Relaxed structures: Y3PtAl3Ge2

One point defect at a time was put into Y3PtAl3Ge2: Al-on-Ge antisite; Pt interstitial; O interstitial. The perfect cell has 27 atoms. Its lattice was held, and the atoms relaxed.

Y3PtAl3Ge2 (P-62m), relaxed in r2SCAN+rVV10:
{"group": "P-62m", "cell": {"a": 6.949, "c": 4.22}, "sites": [["Al", "3g", 0, 0.2309, 0.5], ["Ge", "2d", "1/3", "2/3", 0.5], ["Pt", "1a", 0, 0, 0], ["Y", "3f", 0, 0.5846, 0]]}

A neutral Al-on-Ge antisite in Y3PtAl3Ge2 (P-62m), 27-atom cell, relaxed in r2SCAN:
{"group": "R3", "cell": {"a": 12.075, "c": 12.687}, "sites": [["Al", "3a", 0, 0, 0.8334], ["Al", "9b", 0.1521, 0.7422, 0.1669], ["Al", "9b", 0.154, 0.7442, 0.8331], ["Al", "9b", 0.1566, 0.7421, 0.5001], ["Ge", "3a", 0, 0, 0.1672], ["Ge", "3a", 0, 0, 0.4993], ["Ge", "9b", 0, 0.3331, 0.8333], ["Pt", "9b", 0.0002, 0.6681, 0.3334], ["Y", "9b", 0.056, 0.1947, 0.3332], ["Y", "9b", 0.0568, 0.1956, 0.6657], ["Y", "9b", 0.0571, 0.1957, 0.001]]}

A neutral Al-on-Ge antisite in Y3PtAl3Ge2 (P-62m), 27-atom cell, relaxed in PBEsol:
{"group": "R3", "cell": {"a": 11.981, "c": 12.587}, "sites": [["Al", "3a", 0, 0, 0.8334], ["Al", "9b", 0.154, 0.7432, 0.167], ["Al", "9b", 0.1555, 0.7447, 0.833], ["Al", "9b", 0.1576, 0.7433, 0.5001], ["Ge", "3a", 0, 0, 0.1669], ["Ge", "3a", 0, 0, 0.4996], ["Ge", "9b", 0.0003, 0.3336, 0.5], ["Pt", "9b", 0.0001, 0.6679, 0.3334], ["Y", "9b", 0.0557, 0.1944, 0.3332], ["Y", "9b", 0.0565, 0.1956, 0.6656], ["Y", "9b", 0.0568, 0.1958, 0.001]]}

A neutral Al-on-Ge antisite in Y3PtAl3Ge2 (P-62m), 27-atom cell, relaxed in r2SCAN+rVV10:
{"group": "R3", "cell": {"a": 12.036, "c": 12.659}, "sites": [["Al", "3a", 0, 0, 0.5], ["Al", "9b", 0.1525, 0.7424, 0.8336], ["Al", "9b", 0.1543, 0.7443, 0.4997], ["Al", "9b", 0.1567, 0.7423, 0.1668], ["Ge", "3a", 0, 0, 0.166], ["Ge", "3a", 0, 0, 0.8338], ["Ge", "9b", 0, 0.3331, 0.5], ["Pt", "9b", 0.0002, 0.6681, 0.0001], ["Y", "9b", 0.0557, 0.1945, 0.9999], ["Y", "9b", 0.0565, 0.1955, 0.3324], ["Y", "9b", 0.0568, 0.1956, 0.6677]]}

A neutral Pt interstitial in Y3PtAl3Ge2 (P-62m), 27-atom cell, relaxed in r2SCAN:
28
Lattice="-3.4856 -6.0373 4.2291 6.9713 0 4.2291 -3.4856 6.0373 4.2291" pbc="T T T"
Pt 2.126 0 2.087
Al 0.37 -1.548 2.151
Al 0.37 1.548 2.151
Al -1.702 0 2.257
Y -1.441 -2.637 4.292
Pt -0.013 0 4.29
Y -1.441 2.637 4.292
Y 3.044 0 4.52
Ge 0.246 -4.013 6.301
Ge -3.449 -2.021 6.288
Al 0.851 -1.391 6.335
Al -1.521 0 6.277
Al 0.851 1.391 6.335
Ge -3.449 2.021 6.288
Ge 0.246 4.013 6.301
Ge 3.505 -2.076 6.407
Ge 3.505 2.076 6.407
Y -3.861 0 8.153
Y -1.366 -2.575 8.372
Y -1.366 2.575 8.372
Y 2.032 -3.543 8.475
Pt -0.027 0 8.455
Y 2.866 0 8.463
Y 2.032 3.543 8.475
Al 0.837 -1.369 10.575
Al -1.571 0 10.556
Al 0.837 1.369 10.575
Pt -0.018 0 12.63

A neutral Pt interstitial in Y3PtAl3Ge2 (P-62m), 27-atom cell, relaxed in PBEsol:
28
Lattice="-3.4585 -5.9903 4.1956 6.9171 0 4.1956 -3.4585 5.9903 4.1956" pbc="T T T"
Al 0.362 -1.572 2.136
Pt 2.089 0 2.08
Al 0.362 1.572 2.136
Al -1.69 0 2.249
Pt 0.013 0 4.249
Y -1.434 -2.626 4.259
Y -1.434 2.626 4.259
Y 3.046 0 4.483
Ge 0.229 -3.985 6.249
Ge -3.428 -1.978 6.228
Al -1.524 0 6.213
Ge -3.428 1.978 6.228
Ge 0.229 3.985 6.249
Al 0.852 -1.394 6.282
Al 0.852 1.394 6.282
Ge 3.481 -2.065 6.359
Ge 3.481 2.065 6.359
Y -3.806 0 8.107
Y -1.358 -2.558 8.306
Y -1.358 2.558 8.306
Y 2.011 -3.512 8.404
Pt -0.026 0 8.385
Y 2.841 0 8.385
Y 2.011 3.512 8.404
Al 0.836 -1.374 10.493
Al -1.564 0 10.48
Al 0.836 1.374 10.493
Pt -0.005 0 12.543

A neutral Pt interstitial in Y3PtAl3Ge2 (P-62m), 27-atom cell, relaxed in r2SCAN+rVV10:
28
Lattice="-3.4746 -6.0181 4.2196 6.9491 0 4.2196 -3.4746 6.0181 4.2196" pbc="T T T"
Al 0.368 -1.55 2.147
Pt 2.117 0 2.083
Al 0.368 1.55 2.147
Al -1.697 0 2.252
Y -1.439 -2.632 4.283
Pt -0.008 0 4.278
Y -1.439 2.632 4.283
Y 3.039 0 4.508
Ge 0.244 -4 6.287
Ge -3.439 -2.01 6.272
Al 0.85 -1.39 6.32
Al -1.52 0 6.259
Al 0.85 1.39 6.32
Ge -3.439 2.01 6.272
Ge 0.244 4 6.287
Ge 3.495 -2.07 6.393
Ge 3.495 2.07 6.393
Y -3.842 0 8.138
Y -1.363 -2.57 8.353
Pt -0.029 0 8.434
Y 2.858 0 8.442
Y -1.363 2.57 8.353
Y 2.024 -3.529 8.456
Y 2.024 3.529 8.456
Al -1.567 0 10.534
Al 0.836 -1.368 10.552
Al 0.836 1.368 10.552
Pt -0.016 0 12.607

A neutral O interstitial in Y3PtAl3Ge2 (P-62m), 27-atom cell, relaxed in r2SCAN:
28
Lattice="-3.4856 -6.0373 4.2291 6.9713 0 4.2291 -3.4856 6.0373 4.2291" pbc="T T T"
Al 0.799 -1.313 1.979
Al -1.606 0.023 2.037
Al 0.845 1.438 2.037
Pt -0.205 0.427 4.139
Y -1.516 2.697 4.144
Y -1.208 -2.371 4.294
Y 2.719 -0.104 4.294
O 1.013 -1.683 4.743
Ge -3.442 -1.922 6.276
Al -1.591 0.037 6.324
Al 0.825 1.433 6.324
Ge -3.451 2.073 6.336
Ge 3.448 2.056 6.276
Ge -0.008 4.061 6.336
Ge 0.003 -4.138 6.435
Ge 3.644 -2.036 6.435
Al 0.871 -1.438 6.522
Y -1.468 -2.494 8.399
Y -4.024 0.069 8.418
Y 2.956 0.06 8.399
Y 2.014 3.556 8.418
Y 2.086 -3.542 8.458
Pt 0.022 0.034 8.463
Y -1.405 2.505 8.501
Al 0.822 -1.352 10.488
Al -1.612 0.001 10.578
Al 0.867 1.433 10.578
Pt 0.05 -0.015 12.602

A neutral O interstitial in Y3PtAl3Ge2 (P-62m), 27-atom cell, relaxed in PBEsol:
28
Lattice="-3.4585 -5.9903 4.1956 6.9171 0 4.1956 -3.4585 5.9903 4.1956" pbc="T T T"
Al 0.796 -1.308 1.988
Al -1.617 0.035 2.011
Pt -0.191 0.402 4.094
Y -1.503 2.675 4.119
Y -1.212 -2.362 4.256
Y 2.713 -0.096 4.256
O 0.998 -1.657 4.693
Al -2.619 -4.536 6.206
Ge -3.418 -1.914 6.225
Ge 3.428 2.038 6.225
Al -1.592 0.047 6.273
Al 0.816 1.438 6.273
Ge -3.426 2.059 6.287
Ge -0.008 4.032 6.287
Ge 0.004 -4.095 6.384
Ge 3.606 -2.015 6.384
Al 0.883 -1.458 6.493
Y -1.463 -2.477 8.34
Y 2.938 0.064 8.34
Y 2.072 -3.517 8.389
Pt 0.024 0.03 8.386
Y -3.99 0.068 8.351
Y -1.394 2.485 8.428
Y 1.997 3.525 8.351
Al 0.827 -1.362 10.402
Al -1.609 -0.002 10.494
Al 0.868 1.428 10.494
Pt 0.053 -0.02 12.508

A neutral O interstitial in Y3PtAl3Ge2 (P-62m), 27-atom cell, relaxed in r2SCAN+rVV10:
28
Lattice="-3.4746 -6.0181 4.2196 6.9491 0 4.2196 -3.4746 6.0181 4.2196" pbc="T T T"
Al 0.796 -1.308 1.983
Al -1.606 0.025 2.031
Al 0.843 1.439 2.031
Pt -0.202 0.422 4.128
Y -1.512 2.69 4.139
Y -1.211 -2.368 4.282
Y 2.718 -0.099 4.282
O 1.007 -1.673 4.722
Ge -3.433 -1.919 6.262
Al -1.589 0.039 6.31
Al 0.822 1.431 6.31
Ge 3.44 2.049 6.262
Ge -3.44 2.066 6.323
Ge -0.007 4.048 6.323
Ge 0.004 -4.12 6.419
Ge 3.628 -2.028 6.419
Al 0.871 -1.437 6.504
Y 2.078 -3.528 8.438
Y -1.465 -2.488 8.382
Pt 0.023 0.031 8.442
Y -4.01 0.068 8.4
Y 2.949 0.061 8.382
Y 2.008 3.542 8.4
Y -1.4 2.496 8.48
Al 0.822 -1.352 10.465
Al -1.609 0 10.555
Al 0.866 1.429 10.555
Pt 0.05 -0.015 12.576
